Relaxed structures: Sn4Ge2Se3Te3

In Sn4Ge2Se3Te3, one Ge atom in 4 (next to 1 Se and 5 Te) was replaced by Sb or Au. All runs used one cell of 24 atoms, in which the atoms and the lattice relaxed.

Sn4Ge2Se3Te3 (Pm), relaxed in PBEsol:
{"group": "Pm", "cell": {"a": 7.319, "b": 4.229, "c": 10.522, "beta": 90.21}, "sites": [["Ge", "1a", 0.4992, 0, 0.5047], ["Ge", "1b", 0.9953, 0.5, 0.5009], ["Se", "1a", 0.5023, 0, 0.9966], ["Se", "1a", 0.8358, 0, 0.3304], ["Se", "1b", 0.0022, 0.5, 0.9899], ["Sn", "1a", 0.1514, 0, 0.1726], ["Sn", "1a", 0.8287, 0, 0.8471], ["Sn", "1b", 0.3362, 0.5, 0.8502], ["Sn", "1b", 0.6792, 0.5, 0.1793], ["Te", "1a", 0.1666, 0, 0.6445], ["Te", "1b", 0.3351, 0.5, 0.3343], ["Te", "1b", 0.6682, 0.5, 0.6496]]}

Sn4Ge2Se3Te3 (Pm), relaxed in r2SCAN+rVV10:
{"group": "Pm", "cell": {"a": 7.34, "b": 4.244, "c": 10.844, "beta": 90.25}, "sites": [["Ge", "1a", 0.9973, 0, 0.5078], ["Ge", "1b", 0.4975, 0.5, 0.5112], ["Se", "1a", 0.0022, 0, 0.9839], ["Se", "1b", 0.5017, 0.5, 0.9889], ["Se", "1b", 0.8355, 0.5, 0.3224], ["Sn", "1a", 0.3362, 0, 0.8541], ["Sn", "1a", 0.6795, 0, 0.1835], ["Sn", "1b", 0.1521, 0.5, 0.178], ["Sn", "1b", 0.8294, 0.5, 0.8511], ["Te", "1a", 0.3351, 0, 0.3305], ["Te", "1a", 0.668, 0, 0.6465], ["Te", "1b", 0.1658, 0.5, 0.642]]}

Sb substituting for Ge (next to 1 Se and 5 Te) in Sn4Ge2Se3Te3 (Pm), 1 in 4, relaxed in PBEsol:
24
Lattice="0 -8.467 0 7.3236 -4.2335 -0.0074 -0.0098 -4.2335 10.6618" pbc="T T T"
Se 3.665 -10.584 0.014
Se 3.665 -6.35 0.033
Se 0.002 -8.489 0.087
Se 0.002 -4.211 0.087
Sn 6.086 -10.584 1.538
Sn 2.471 -8.484 1.578
Sn 6.07 -6.35 1.632
Sn 2.471 -4.217 1.578
Te 4.919 -12.628 3.68
Te 4.919 -8.539 3.68
Te 1.203 -10.584 3.796
Te 1.152 -6.35 3.762
Ge 7.3 -12.709 5.325
Ge 3.642 -10.584 5.3
Ge 7.3 -8.458 5.325
Sb 3.702 -6.35 5.315
Te 2.412 -12.651 7.127
Se 6.105 -10.584 7.133
Te 2.412 -8.516 7.127
Se 6.127 -14.817 7.158
Sn 4.98 -12.676 8.752
Sn 4.98 -8.491 8.752
Sn 1.099 -6.35 8.826
Sn 1.102 -10.584 8.923

Sb substituting for Ge (next to 1 Se and 5 Te) in Sn4Ge2Se3Te3 (Pm), 1 in 4, relaxed in r2SCAN+rVV10:
24
Lattice="0 -8.5025 0 7.3528 -4.2513 -0.0075 -0.0096 -4.2513 10.9545" pbc="T T T"
Se 3.684 -10.628 0.112
Se 0.004 -8.515 0.142
Se 3.672 -6.377 0.113
Se 0.004 -4.239 0.142
Sn 6.117 -10.628 1.571
Sn 2.479 -8.516 1.571
Sn 6.092 -6.377 1.611
Sn 2.479 -4.238 1.571
Te 4.938 -12.683 3.812
Te 4.938 -8.573 3.812
Te 1.203 -10.628 3.924
Te 1.162 -6.377 3.899
Ge 3.634 -10.628 5.365
Ge -0.005 -8.508 5.399
Sb 3.714 -6.377 5.422
Ge -0.005 -4.246 5.399
Se 6.134 -14.879 7.446
Te 2.426 -12.717 7.356
Se 6.135 -10.628 7.432
Te 2.426 -8.539 7.356
Sn 4.998 -12.733 8.95
Sn 4.998 -8.523 8.95
Sn 1.106 -6.377 9.022
Sn 1.099 -10.628 9.092

Au substituting for Ge (next to 1 Se and 5 Te) in Sn4Ge2Se3Te3 (Pm), 1 in 4, relaxed in PBEsol:
24
Lattice="0 -8.3649 0 7.343 -4.1825 0.0288 0.044 -4.1825 10.4167" pbc="T T T"
Se 3.74 -6.274 0.027
Se 3.63 -2.091 0.035
Se 0.029 -8.343 0.073
Se 0.029 -4.204 0.073
Sn 2.464 -8.35 1.602
Sn 6.111 -6.274 1.641
Sn 2.464 -4.197 1.602
Sn 6.074 -10.456 1.735
Te 1.114 -6.274 3.627
Te 4.907 -12.58 3.689
Te 1.263 -10.456 3.691
Te 4.907 -8.332 3.689
Au 3.57 -6.274 5.078
Ge 7.305 -12.553 5.248
Ge 3.708 -10.456 5.223
Ge 7.305 -8.36 5.248
Te 2.538 -8.292 6.869
Te 2.538 -4.255 6.869
Se 6.262 -14.639 7.014
Se 6.159 -10.456 7
Sn 5.023 -12.558 8.597
Sn 1.219 -10.456 8.58
Sn 5.023 -8.354 8.597
Sn 1.175 -6.274 8.703

Au substituting for Ge (next to 1 Se and 5 Te) in Sn4Ge2Se3Te3 (Pm), 1 in 4, relaxed in r2SCAN+rVV10:
24
Lattice="0 -8.409 0 7.3388 -4.2045 0.0574 0.0834 -4.2045 10.7226" pbc="T T T"
Se 3.647 -10.511 0.132
Se 0.039 -8.401 0.144
Se 0.039 -4.213 0.144
Se 3.725 -6.307 0.151
Sn 2.465 -8.403 1.614
Sn 2.465 -4.211 1.614
Sn 6.106 -6.307 1.673
Sn 6.086 -10.511 1.763
Te 4.926 -12.621 3.84
Te 1.244 -10.511 3.841
Te 4.926 -8.402 3.84
Te 1.112 -6.307 3.76
Au 3.56 -6.307 5.116
Ge 7.308 -12.585 5.335
Ge 3.672 -10.511 5.292
Ge 7.308 -8.438 5.335
Te 2.587 -8.326 7.136
Te 2.587 -4.287 7.136
Se 6.211 -10.511 7.337
Se 6.288 -14.716 7.353
Sn 5.06 -12.64 8.831
Sn 1.276 -10.511 8.798
Sn 5.06 -8.383 8.831
Sn 1.202 -6.307 8.901
